Relaxed structures: MnBeGeSiAs4

In MnBeGeSiAs4, every Mn atom was replaced by Mg or Zn. Each began in the structure of MnBeGeSiAs4, and the atoms and the lattice relaxed within its symmetry.

MnBeGeSiAs4 (I-4), spin-polarized, relaxed in HSE03:
{"group": "I-4", "cell": {"a": 5.565, "c": 11.076}, "sites": [["As", "8g", 0.2372, 0.7499, 0.6354], ["Be", "2d", 0, 0.5, 0.75], ["Ge", "2b", 0, 0, 0.5], ["Mn", "2a", 0, 0, 0], ["Si", "2c", 0, 0.5, 0.25]]}

MnBeGeSiAs4 (I-4), spin-polarized, relaxed in HSE06:
{"group": "I-4", "cell": {"a": 5.561, "c": 11.062}, "sites": [["As", "8g", 0.237, 0.7503, 0.6354], ["Be", "2d", 0, 0.5, 0.75], ["Ge", "2b", 0, 0, 0.5], ["Mn", "2a", 0, 0, 0], ["Si", "2c", 0, 0.5, 0.25]]}

MgBeGeSiAs4 (I-4), relaxed in PBEsol:
{"group": "I-4", "cell": {"a": 5.575, "c": 11.074}, "sites": [["As", "8g", 0.2342, 0.7517, 0.637], ["Be", "2d", 0, 0.5, 0.75], ["Ge", "2b", 0, 0, 0.5], ["Mg", "2a", 0, 0, 0], ["Si", "2c", 0, 0.5, 0.25]]}

MgBeGeSiAs4 (I-4), relaxed in HSE03:
{"group": "I-4", "cell": {"a": 5.594, "c": 11.099}, "sites": [["As", "8g", 0.235, 0.7533, 0.6365], ["Be", "2d", 0, 0.5, 0.75], ["Ge", "2b", 0, 0, 0.5], ["Mg", "2a", 0, 0, 0], ["Si", "2c", 0, 0.5, 0.25]]}

MgBeGeSiAs4 (I-4), relaxed in HSE06:
{"group": "I-4", "cell": {"a": 5.589, "c": 11.084}, "sites": [["As", "8g", 0.235, 0.7535, 0.6364], ["Be", "2d", 0, 0.5, 0.75], ["Ge", "2b", 0, 0, 0.5], ["Mg", "2a", 0, 0, 0], ["Si", "2c", 0, 0.5, 0.25]]}

BeZnGeSiAs4 (I-4), relaxed in r2SCAN:
{"group": "I-4", "cell": {"a": 5.495, "c": 10.944}, "sites": [["As", "8g", 0.2424, 0.2569, 0.8675], ["Be", "2d", 0, 0.5, 0.75], ["Ge", "2b", 0, 0, 0.5], ["Si", "2c", 0, 0.5, 0.25], ["Zn", "2a", 0, 0, 0]]}

BeZnGeSiAs4 (I-4), relaxed in PBEsol:
{"group": "I-4", "cell": {"a": 5.476, "c": 10.92}, "sites": [["As", "8g", 0.2398, 0.2573, 0.8672], ["Be", "2d", 0, 0.5, 0.75], ["Ge", "2b", 0, 0, 0.5], ["Si", "2c", 0, 0.5, 0.25], ["Zn", "2a", 0, 0, 0]]}

BeZnGeSiAs4 (I-4), relaxed in HSE03:
{"group": "I-4", "cell": {"a": 5.507, "c": 10.97}, "sites": [["As", "8g", 0.2419, 0.7433, 0.6331], ["Be", "2d", 0, 0.5, 0.75], ["Ge", "2b", 0, 0, 0.5], ["Si", "2c", 0, 0.5, 0.25], ["Zn", "2a", 0, 0, 0]]}

MgBeGeSiAs4 (I-4), held on the lattice of MnBeGeSiAs4, relaxed in r2SCAN:
{"group": "I-4", "cell": {"a": 5.548, "c": 11.045}, "sites": [["As", "8g", 0.2352, 0.7526, 0.6364], ["Be", "2d", 0, 0.5, 0.75], ["Ge", "2b", 0, 0, 0.5], ["Mg", "2a", 0, 0, 0], ["Si", "2c", 0, 0.5, 0.25]]}

MgBeGeSiAs4 (I-4), held on the lattice of MnBeGeSiAs4, relaxed in PBEsol:
{"group": "I-4", "cell": {"a": 5.485, "c": 11.034}, "sites": [["As", "8g", 0.2336, 0.7499, 0.6372], ["Be", "2d", 0, 0.5, 0.75], ["Ge", "2b", 0, 0, 0.5], ["Mg", "2a", 0, 0, 0], ["Si", "2c", 0, 0.5, 0.25]]}

MgBeGeSiAs4 (I-4), held on the lattice of MnBeGeSiAs4, relaxed in HSE03:
{"group": "I-4", "cell": {"a": 5.566, "c": 11.076}, "sites": [["As", "8g", 0.2348, 0.7527, 0.6366], ["Be", "2d", 0, 0.5, 0.75], ["Ge", "2b", 0, 0, 0.5], ["Mg", "2a", 0, 0, 0], ["Si", "2c", 0, 0.5, 0.25]]}

MgBeGeSiAs4 (I-4), held on the lattice of MnBeGeSiAs4, relaxed in HSE06:
{"group": "I-4", "cell": {"a": 5.561, "c": 11.061}, "sites": [["As", "8g", 0.2348, 0.753, 0.6365], ["Be", "2d", 0, 0.5, 0.75], ["Ge", "2b", 0, 0, 0.5], ["Mg", "2a", 0, 0, 0], ["Si", "2c", 0, 0.5, 0.25]]}
